Relaxed structures: MgSiO3

Films of MgSiO3 with (100) faces were cut to different thicknesses. Each has the bulk's composition, and bare surfaces. Indices refer to the conventional cell of the ordered crystal (C2/m). The in-plane lattice was held at the bulk's, and all atoms relaxed.

The (100) surface of MgSiO3 (C2/m), 5.2 Å film, relaxed in PBE (VASP):
10
Lattice="2.8289 0 0 0 6.3788 0 0 0 17.2279" pbc="T T F"
O 1.414 2.215 6.64
O 1.414 4.548 6.64
Si 0 3.382 7.012
Mg 1.414 0.192 7.335
O 0 0.192 8.576
O 0 3.382 8.652
Mg 1.414 3.382 9.893
Si 0 0.192 10.216
O 1.414 1.358 10.588
O 1.414 5.405 10.588

The (100) surface of MgSiO3 (C2/m), 10.4 Å film, relaxed in PBE (VASP):
20
Lattice="2.8289 0 0 0 6.3788 0 0 0 22.438" pbc="T T F"
O 1.414 2.231 6.643
O 1.414 4.574 6.575
Si 0 3.417 6.975
Mg 1.414 0.2 7.35
O 0 0.134 8.619
O 0 3.481 8.604
Mg 1.414 3.535 9.858
Si 0 0.276 10.256
O 1.414 1.495 10.354
O 1.414 5.461 10.664
O 0 3.089 11.774
O 0 0.677 12.085
Si 1.414 1.895 12.182
Mg 0 5.016 12.58
O 1.414 2.037 13.819
O 1.414 5.069 13.834
Mg 0 1.972 15.088
Si 1.414 5.133 15.463
O 0 6.319 15.795
O 0 3.976 15.863

The (100) surface of MgSiO3 (C2/m), 15.6 Å film, relaxed in PBE (VASP):
30
Lattice="2.8289 0 0 0 6.3788 0 0 0 27.6482" pbc="T T F"
O 1.414 2.237 6.64
O 1.414 4.581 6.568
Si 0 3.425 6.97
Mg 1.414 0.206 7.348
O 0 0.135 8.619
O 0 3.492 8.598
Mg 1.414 3.552 9.853
Si 0 0.284 10.255
O 1.414 1.502 10.344
O 1.414 5.475 10.671
O 0 3.118 11.728
O 0 0.695 12.086
Si 1.414 1.925 12.156
Mg 0 5.026 12.588
O 1.414 2.12 13.776
O 1.414 5.028 13.872
Mg 0 2.122 15.06
Si 1.414 5.223 15.492
O 0 0.073 15.563
O 0 4.029 15.921
O 1.414 1.673 16.977
O 1.414 5.645 17.304
Si 0 0.485 17.393
Mg 1.414 3.596 17.795
O 0 0.634 19.029
O 0 3.656 19.05
Mg 1.414 0.563 20.3
Si 0 3.723 20.678
O 1.414 4.911 21.008
O 1.414 2.567 21.08

The (100) surface of MgSiO3 (C2/m), 20.8 Å film, relaxed in PBE (VASP):
40
Lattice="2.8289 0 0 0 6.3788 0 0 0 32.8583" pbc="T T F"
O 1.414 2.244 6.636
O 1.414 4.588 6.564
Si 0 3.432 6.966
Mg 1.414 0.213 7.345
O 0 0.141 8.616
O 0 3.498 8.594
Mg 1.414 3.558 9.85
Si 0 0.29 10.252
O 1.414 1.508 10.341
O 1.414 5.481 10.668
O 0 3.125 11.722
O 0 0.701 12.082
Si 1.414 1.931 12.152
Mg 0 5.032 12.587
O 1.414 2.129 13.77
O 1.414 5.028 13.873
Mg 0 2.139 15.056
Si 1.414 5.231 15.492
O 0 0.08 15.553
O 0 4.043 15.93
O 1.414 1.702 16.929
O 1.414 5.665 17.305
Si 0 0.514 17.366
Mg 1.414 3.606 17.802
O 0 0.717 18.985
O 0 3.616 19.088
Mg 1.414 0.713 20.271
Si 0 3.814 20.707
O 1.414 5.044 20.776
O 1.414 2.62 21.137
O 0 0.264 22.19
O 0 4.237 22.518
Si 1.414 5.456 22.607
Mg 0 2.187 23.008
O 1.414 5.604 24.243
O 1.414 2.247 24.264
Mg 0 5.533 25.513
Si 1.414 2.314 25.892
O 0 3.501 26.222
O 0 1.157 26.294
